Relaxed structures: In6PAs5

Biaxial strain was applied to In6PAs5 in the (100) plane. Positive strain is tensile. The atoms and the rest of the lattice relaxed, so that the only stress is the imposed one.

In6PAs5 (Cm), -1.5% biaxial strain in the (100) plane, relaxed in r2SCAN:
{"group": "Cm", "cell": {"a": 18.964, "b": 4.234, "c": 8.47, "beta": 102.91}, "sites": [["As", "2a", 0.1652, 0.5, 0.3351], ["As", "2a", 0.1663, 0.5, 0.8305], ["As", "2a", 0.3337, 0, 0.1687], ["As", "2a", 0.3348, 0, 0.6656], ["As", "2a", 0.4998, 0.5, 0.0001], ["In", "2a", 0.0794, 0.5, 0.5402], ["In", "2a", 0.0837, 0.5, 0.0413], ["In", "2a", 0.2491, 0, 0.3759], ["In", "2a", 0.2509, 0, 0.8742], ["In", "2a", 0.4181, 0.5, 0.2144], ["In", "2a", 0.4187, 0.5, 0.7041], ["P", "2a", 0.0001, 0, 0.4999]]}

In6PAs5 (Cm), -1.5% biaxial strain in the (100) plane, relaxed in PBEsol:
{"group": "Cm", "cell": {"a": 18.888, "b": 4.22, "c": 8.445, "beta": 102.92}, "sites": [["As", "2a", 0.1651, 0.5, 0.3353], ["As", "2a", 0.1663, 0.5, 0.8303], ["As", "2a", 0.3336, 0, 0.1688], ["As", "2a", 0.3348, 0, 0.6655], ["As", "2a", 0.4998, 0.5, 0.0001], ["In", "2a", 0.0792, 0.5, 0.5401], ["In", "2a", 0.0838, 0.5, 0.0412], ["In", "2a", 0.2491, 0, 0.376], ["In", "2a", 0.251, 0, 0.8741], ["In", "2a", 0.4182, 0.5, 0.2147], ["In", "2a", 0.4189, 0.5, 0.7039], ["P", "2a", 0.0001, 0, 0.4999]]}

In6PAs5 (Cm), -3% biaxial strain in the (100) plane, relaxed in r2SCAN:
{"group": "Cm", "cell": {"a": 19.23, "b": 4.17, "c": 8.341, "beta": 102.53}, "sites": [["As", "2a", 0.1653, 0.5, 0.3356], ["As", "2a", 0.1663, 0.5, 0.8302], ["As", "2a", 0.3336, 0, 0.1685], ["As", "2a", 0.3348, 0, 0.6656], ["As", "2a", 0.5, 0.5, 0.0003], ["In", "2a", 0.0793, 0.5, 0.5401], ["In", "2a", 0.0839, 0.5, 0.0415], ["In", "2a", 0.2492, 0, 0.376], ["In", "2a", 0.2508, 0, 0.8739], ["In", "2a", 0.418, 0.5, 0.2141], ["In", "2a", 0.4188, 0.5, 0.7044], ["P", "2a", 0.5, 0.5, 0.4998]]}

In6PAs5 (Cm), -3% biaxial strain in the (100) plane, relaxed in PBEsol:
{"group": "Cm", "cell": {"a": 19.162, "b": 4.156, "c": 8.317, "beta": 102.54}, "sites": [["As", "2a", 0.1652, 0.5, 0.3358], ["As", "2a", 0.1662, 0.5, 0.8299], ["As", "2a", 0.3335, 0, 0.1686], ["As", "2a", 0.3349, 0, 0.6657], ["As", "2a", 0.4999, 0.5, 0.0003], ["In", "2a", 0.0791, 0.5, 0.5399], ["In", "2a", 0.084, 0.5, 0.0415], ["In", "2a", 0.2492, 0, 0.3762], ["In", "2a", 0.2508, 0, 0.8739], ["In", "2a", 0.4181, 0.5, 0.2144], ["In", "2a", 0.4189, 0.5, 0.7042], ["P", "2a", 0.5, 0.5, 0.4997]]}

In6PAs5 (Cm), -4.5% biaxial strain in the (100) plane, relaxed in r2SCAN:
{"group": "Cm", "cell": {"a": 19.492, "b": 4.105, "c": 8.212, "beta": 102.16}, "sites": [["As", "2a", 0.1652, 0.5, 0.3343], ["As", "2a", 0.1664, 0.5, 0.8315], ["As", "2a", 0.3337, 0, 0.1701], ["As", "2a", 0.3347, 0, 0.6642], ["As", "2a", 0.5, 0.5, 0.9997], ["In", "2a", 0.0813, 0, 0.2956], ["In", "2a", 0.082, 0, 0.786], ["In", "2a", 0.2492, 0.5, 0.126], ["In", "2a", 0.2507, 0.5, 0.6239], ["In", "2a", 0.416, 0, 0.9585], ["In", "2a", 0.4207, 0, 0.46], ["P", "2a", 0.0001, 0, 0.5003]]}

In6PAs5 (Cm), -4.5% biaxial strain in the (100) plane, relaxed in PBEsol:
{"group": "Cm", "cell": {"a": 19.429, "b": 4.092, "c": 8.188, "beta": 102.17}, "sites": [["As", "2a", 0, 0, 0.0004], ["As", "2a", 0.1652, 0.5, 0.336], ["As", "2a", 0.1663, 0.5, 0.8295], ["As", "2a", 0.3335, 0, 0.1686], ["As", "2a", 0.3348, 0, 0.6657], ["In", "2a", 0.079, 0.5, 0.5399], ["In", "2a", 0.0841, 0.5, 0.0415], ["In", "2a", 0.2492, 0, 0.3763], ["In", "2a", 0.2508, 0, 0.8739], ["In", "2a", 0.4181, 0.5, 0.2143], ["In", "2a", 0.4189, 0.5, 0.7043], ["P", "2a", 0.4999, 0.5, 0.4997]]}

In6PAs5 (Cm), -4.5% biaxial strain in the (100) plane, other dimensions held, relaxed in r2SCAN:
{"group": "Cm", "cell": {"a": 18.651, "b": 4.105, "c": 8.212, "beta": 102.72}, "sites": [["As", "2a", 0.0001, 0, 0.9997], ["As", "2a", 0.1651, 0.5, 0.3343], ["As", "2a", 0.1665, 0.5, 0.8314], ["As", "2a", 0.3336, 0, 0.1701], ["As", "2a", 0.3349, 0, 0.6643], ["In", "2a", 0.0811, 0, 0.2957], ["In", "2a", 0.082, 0, 0.7857], ["In", "2a", 0.2491, 0.5, 0.126], ["In", "2a", 0.2509, 0.5, 0.6239], ["In", "2a", 0.416, 0, 0.9588], ["In", "2a", 0.4208, 0, 0.4599], ["P", "2a", 0.4999, 0.5, 0.5002]]}

In6PAs5 (Cm), -4.5% biaxial strain in the (100) plane, other dimensions held, relaxed in PBEsol:
{"group": "Cm", "cell": {"a": 18.564, "b": 4.092, "c": 8.188, "beta": 102.75}, "sites": [["As", "2a", 0.165, 0.5, 0.3359], ["As", "2a", 0.1664, 0.5, 0.8296], ["As", "2a", 0.3334, 0, 0.1687], ["As", "2a", 0.335, 0, 0.6657], ["As", "2a", 0.4998, 0.5, 0.0004], ["In", "2a", 0.0789, 0.5, 0.5401], ["In", "2a", 0.0841, 0.5, 0.0411], ["In", "2a", 0.249, 0, 0.3763], ["In", "2a", 0.251, 0, 0.8739], ["In", "2a", 0.4181, 0.5, 0.2145], ["In", "2a", 0.419, 0.5, 0.7041], ["P", "2a", 0.0001, 0, 0.4997]]}
